Computed properties of ScAgSi (P-6m2)

This crystal was modelled from ScAgGa (P-6m2) by replacing Ga by Si.

Method
We optimised the atoms and lattice with plane-wave PBEsol, keeping the symmetry. For comparison we relaxed it with the hybrid HSE06.

Computing times, on virtual CPUs of a shared AMD EPYC server
Method | k-points | One run
PBEsol | 9×9×11 | 16 s on 1 CPU
r2SCAN | 9×9×11 | 24 s on 1 CPU
HSE06 | 7×7×9 | 35 s on 2 CPUs
One run is the wall time to compute the 3-atom cell from scratch, at fixed geometry with those k-points, plus any analysis of its bands, orbitals and charges, which differs between methods.

The plasma energy is the unscreened one, from the bands' slopes on the Fermi surface, which was sampled on a fine grid of its own, and not on the k-mesh. It is not the plasmon's energy, which is shifted by transitions between bands. Among metals that have been measured, Drude fits to optical data mostly come within 10% of such values for simple and noble metals. They are up to about 40% lower for transition metals and their compounds, and lower still for strongly correlated ones. The mean over directions is a root mean square. The product ρλ of resistivity and mean free path follows from the Fermi surface alone, which was sampled on a fine grid of its own, and not on the k-mesh. It assumes one mean free path λ for all electrons, and gives neither ρ nor λ by itself. The smaller it is, the less resistivity a thin film's or wire's surfaces add. As a guide to real films it is rough: among metals that have been measured, fits to resistivity against thickness match it for some, and are larger for most, at times tenfold. The mean over directions is a harmonic one, and can be far from the value in any one direction: here the values in the basal plane and along c differ by a factor of up to 1.8. HSE06 tends to make a metal's bands too wide and its moments too large, so a GGA is often nearer to measurement.

Structure
{"space_group": "P-6m2 (No. 187)", "abc_angstrom": [4.333, 4.333, 3.131], "angles": [90, 90, 120], "sites": [["Sc", "1a", 0, 0, 0], ["Si", "1f", 0.6667, 0.3333, 0.5], ["Ag", "1d", 0.3333, 0.6667, 0.5]]}

Properties
Formation energy (eV/atom): PBEsol gives −0.525, HSE06 gives −0.453
Volume per atom (Å³): PBEsol gives 16.97, HSE06 gives 17.52
Drude plasma energy (mean over directions), in eV: PBEsol gives 4.57
Resistivity times mean free path, ρλ (mean over directions), in 10⁻¹⁶ Ω m²: PBEsol gives 13.5

It has no band gap in PBEsol, and the states at the Fermi level are mainly Sc d. It has none in HSE06 either.

Stability
At 0 K, PBEsol finds an imaginary vibration in a supercell of 192 atoms, which may only come from too few k-points, though HSE06 finds no imaginary vibration at the zone centre.